Relaxed structures: Cd5ZnS4Se2

One point defect at a time was put into Cd5ZnS4Se2: S vacancy (site 2 of 3); Cd vacancy (next to 3 S and 1 Se); Zn-on-Cd antisite (next to 3 S and 1 Se). The perfect cell has 24 atoms. Its lattice was held, and the atoms relaxed.

Cd5ZnS4Se2 (Pmm2), relaxed in r2SCAN+D3(BJ):
{"group": "Pmm2", "cell": {"a": 4.115, "b": 12.453, "c": 5.862}, "sites": [["Cd", "1c", 0.5, 0, 0.508], ["Cd", "2g", 0, 0.1653, 0.0074], ["Cd", "2h", 0.5, 0.3403, 0.4821], ["S", "1a", 0, 0, 0.7579], ["S", "1d", 0.5, 0.5, 0.2125], ["S", "2h", 0.5, 0.166, 0.2586], ["Se", "2g", 0, 0.3418, 0.7602], ["Zn", "1b", 0, 0.5, 0.0052]]}

A neutral S vacancy (site 2 of 3) in Cd5ZnS4Se2 (Pmm2), 24-atom cell, relaxed in r2SCAN:
23
Lattice="-4.1383 0 -5.8916 4.1383 0 -5.8916 0 -12.5161 0" pbc="T T T"
Cd 1.667 -0.004 -8.413
Se 0.032 -8.392 -7.276
Se 0.032 -4.132 -7.276
Cd 0.055 -10.925 -6.09
Cd 0.055 -1.599 -6.09
Zn -4.104 -6.262 -5.864
Zn 0.027 -6.262 -5.9
Cd -4.033 -10.451 -5.77
Cd -4.033 -2.073 -5.77
S -2.033 -6.262 -4.619
S 2.091 -6.262 -4.632
S 2.057 -10.45 -4.421
S 2.057 -2.074 -4.421
S -1.965 -10.617 -4.32
S -1.965 -1.907 -4.32
Cd -2.041 -8.35 -3.091
Cd -2.041 -4.173 -3.091
Cd 1.666 -0.004 -3.101
Cd 2.092 -8.27 -3.032
Cd 2.092 -4.253 -3.032
Se 0.016 -8.266 -1.394
Se 0.016 -4.258 -1.394
S -0.094 -0.004 -1.365

A neutral S vacancy (site 2 of 3) in Cd5ZnS4Se2 (Pmm2), 24-atom cell, relaxed in PBEsol:
23
Lattice="-4.1047 0 -5.841 4.1047 0 -5.841 0 -12.4059 0" pbc="T T T"
Cd 1.652 -0.004 -8.337
Se 0.031 -8.33 -7.21
Se 0.031 -4.083 -7.21
Cd 0.055 -10.841 -6.035
Cd 0.055 -1.572 -6.035
Zn -4.071 -6.207 -5.809
Zn 0.025 -6.207 -5.846
Cd -3.999 -10.365 -5.722
Cd -3.999 -2.048 -5.722
S -2.017 -6.207 -4.574
S 2.074 -6.207 -4.588
S 2.04 -10.356 -4.391
S 2.04 -2.057 -4.391
S -1.948 -10.531 -4.283
S -1.948 -1.883 -4.283
Cd -2.028 -8.282 -3.067
Cd -2.028 -4.131 -3.067
Cd 1.667 -0.004 -3.071
Cd 2.076 -8.202 -3.006
Cd 2.076 -4.211 -3.006
Se 0.014 -8.198 -1.385
Se 0.014 -4.215 -1.385
S -0.097 -0.004 -1.359

A neutral S vacancy (site 2 of 3) in Cd5ZnS4Se2 (Pmm2), 24-atom cell, relaxed in r2SCAN+D3(BJ):
23
Lattice="-4.1148 0 -5.8616 4.1148 0 -5.8616 0 -12.4534 0" pbc="T T T"
Cd 1.635 -0.004 -8.363
Se 0.032 -8.356 -7.234
Se 0.032 -4.105 -7.234
Cd 0.049 -10.882 -6.067
Cd 0.049 -1.579 -6.067
Zn 0.027 -6.23 -5.871
Zn -4.081 -6.23 -5.834
Cd -4.009 -10.4 -5.741
Cd -4.009 -2.061 -5.741
S -2.021 -6.23 -4.597
S 2.079 -6.23 -4.611
S 2.042 -10.401 -4.4
S 2.042 -2.06 -4.4
S -1.949 -10.572 -4.296
S -1.949 -1.889 -4.296
Cd -2.03 -8.311 -3.08
Cd -2.03 -4.15 -3.08
Cd 1.691 -0.004 -3.058
Cd 2.081 -8.231 -3.021
Cd 2.081 -4.23 -3.021
Se 0.016 -8.225 -1.388
Se 0.016 -4.236 -1.388
S -0.1 -0.004 -1.361

A neutral Cd vacancy (next to 3 S and 1 Se) in Cd5ZnS4Se2 (Pmm2), 24-atom cell, spin-polarized, relaxed in r2SCAN:
23
Lattice="-4.1383 0 -5.8916 4.1383 0 -5.8916 0 -12.5161 0" pbc="T T T"
Cd 0 -1.966 -11.775
Zn 0 -6.33 -11.735
S 0 -12.51 -7.361
Se 0 -8.232 -7.328
Se 0 -4.271 -7.29
Zn 0 -6.275 -5.856
Cd 0 -10.456 -5.84
Cd 0 -2.025 -5.85
S -2.058 -6.28 -4.604
S 2.058 -6.28 -4.604
S -2.09 -10.431 -4.44
S 2.09 -10.431 -4.44
S -2.074 -2.068 -4.366
S 2.074 -2.068 -4.366
Cd -2.064 -4.247 -3.054
Cd 2.064 -4.247 -3.054
Cd -2.021 -8.351 -3.045
Cd 2.021 -8.351 -3.045
Cd -2.024 -12.441 -2.909
Cd 2.024 -12.441 -2.909
S 0 -12.433 -1.413
Se 0 -4.299 -1.376
Se 0 -8.341 -1.328

A neutral Cd vacancy (next to 3 S and 1 Se) in Cd5ZnS4Se2 (Pmm2), 24-atom cell, spin-polarized, relaxed in PBEsol (doubtful):
23
Lattice="-4.1047 0 -5.841 4.1047 0 -5.841 0 -12.4059 0" pbc="T T T"
Zn 0 -6.311 -11.677
S 0 -12.377 -7.292
Se 0 -8.175 -7.265
Se 0 -4.229 -7.231
Zn 0 -6.227 -5.8
Cd 0 -1.995 -5.804
Cd 0 -10.361 -5.732
S -2.046 -6.233 -4.564
S 2.046 -6.233 -4.564
S -2.12 -10.334 -4.417
S 2.12 -10.334 -4.417
S -2.061 -2.034 -4.333
S 2.061 -2.034 -4.333
Cd -1.973 -8.287 -3.01
Cd 1.973 -8.287 -3.01
Cd -2.047 -4.205 -3.041
Cd 2.047 -4.205 -3.041
Cd -1.999 -12.312 -2.882
Cd 1.999 -12.312 -2.882
S 0 -12.277 -1.388
Se 0 -4.253 -1.371
Se 0 -8.373 -1.272
Cd 0 -1.935 -0.016

A neutral Cd vacancy (next to 3 S and 1 Se) in Cd5ZnS4Se2 (Pmm2), 24-atom cell, spin-polarized, relaxed in r2SCAN+D3(BJ):
23
Lattice="-4.1148 0 -5.8616 4.1148 0 -5.8616 0 -12.4534 0" pbc="T T T"
Zn 0 -6.316 -11.67
S 0 -12.44 -7.321
Se 0 -8.193 -7.288
Se 0 -4.251 -7.248
Cd 0 -10.401 -5.789
Zn 0 -6.246 -5.82
Cd 0 -2.011 -5.821
S -2.045 -6.257 -4.573
S 2.045 -6.257 -4.573
S -2.124 -10.377 -4.453
S 2.124 -10.377 -4.453
S -2.066 -2.052 -4.342
S 2.066 -2.052 -4.342
Cd -2.005 -8.33 -3.028
Cd 2.005 -8.33 -3.028
Cd -2.051 -4.225 -3.038
Cd 2.051 -4.225 -3.038
Cd -2.014 -12.362 -2.902
Cd 2.014 -12.362 -2.902
S 0 -12.322 -1.4
Se 0 -4.281 -1.359
Se 0 -8.345 -1.298
Cd 0 -1.934 -0.009

A neutral Zn-on-Cd antisite (next to 3 S and 1 Se) in Cd5ZnS4Se2 (Pmm2), 24-atom cell, relaxed in r2SCAN:
24
Lattice="-4.1383 0 -5.8916 4.1383 0 -5.8916 0 -12.5161 0" pbc="T T T"
Zn 0 -6.319 -11.76
Zn 0 -10.464 -11.732
Cd 0 -2 -11.742
Cd -2.075 -12.457 -8.792
Cd 2.075 -12.457 -8.792
S 0 -12.513 -7.321
Se 0 -8.24 -7.312
Se 0 -4.277 -7.298
Zn 0 -6.264 -5.857
Cd 0 -10.445 -5.846
Cd 0 -2.064 -5.841
S -2.064 -6.282 -4.619
S 2.064 -6.282 -4.619
S -2.185 -10.443 -4.486
S 2.185 -10.443 -4.486
S -2.066 -2.053 -4.35
S 2.066 -2.053 -4.35
Cd -2.059 -8.315 -3.05
Cd 2.059 -8.315 -3.05
Cd -2.063 -4.256 -3.046
Cd 2.063 -4.256 -3.046
S 0 -12.36 -1.371
Se 0 -8.387 -1.358
Se 0 -4.278 -1.381

A neutral Zn-on-Cd antisite (next to 3 S and 1 Se) in Cd5ZnS4Se2 (Pmm2), 24-atom cell, relaxed in PBEsol:
24
Lattice="-4.1047 0 -5.841 4.1047 0 -5.841 0 -12.4059 0" pbc="T T T"
Zn 0 -6.262 -11.654
Zn 0 -10.375 -11.631
Cd 0 -1.981 -11.64
Cd -2.059 -12.35 -8.717
Cd 2.059 -12.35 -8.717
S 0 -12.402 -7.261
Se 0 -8.171 -7.25
Se 0 -4.235 -7.237
Cd 0 -10.356 -5.795
Zn 0 -6.208 -5.8
Cd 0 -2.042 -5.791
S -2.048 -6.225 -4.575
S 2.048 -6.225 -4.575
S -2.164 -10.353 -4.446
S 2.164 -10.353 -4.446
S -2.049 -2.034 -4.316
S 2.049 -2.034 -4.316
Cd -2.042 -8.243 -3.025
Cd 2.042 -8.243 -3.025
Cd -2.046 -4.216 -3.021
Cd 2.046 -4.216 -3.021
S 0 -12.257 -1.363
Se 0 -4.235 -1.37
Se 0 -8.315 -1.348

A neutral Zn-on-Cd antisite (next to 3 S and 1 Se) in Cd5ZnS4Se2 (Pmm2), 24-atom cell, relaxed in r2SCAN+D3(BJ):
24
Lattice="-4.1148 0 -5.8616 4.1148 0 -5.8616 0 -12.4534 0" pbc="T T T"
Zn 0 -10.41 -11.673
Zn 0 -6.289 -11.698
Cd 0 -1.99 -11.686
Cd -2.064 -12.394 -8.748
Cd 2.064 -12.394 -8.748
S 0 -12.45 -7.283
Se 0 -8.198 -7.275
Se 0 -4.257 -7.261
Cd 0 -10.392 -5.815
Zn 0 -6.233 -5.825
Cd 0 -2.055 -5.813
S -2.052 -6.251 -4.597
S 2.052 -6.251 -4.597
S -2.174 -10.391 -4.463
S 2.174 -10.391 -4.463
S -2.055 -2.042 -4.327
S 2.055 -2.042 -4.327
Cd -2.046 -8.273 -3.036
Cd 2.046 -8.273 -3.036
Cd -2.051 -4.236 -3.033
Cd 2.051 -4.236 -3.033
S 0 -12.296 -1.363
Se 0 -4.258 -1.372
Se 0 -8.346 -1.349
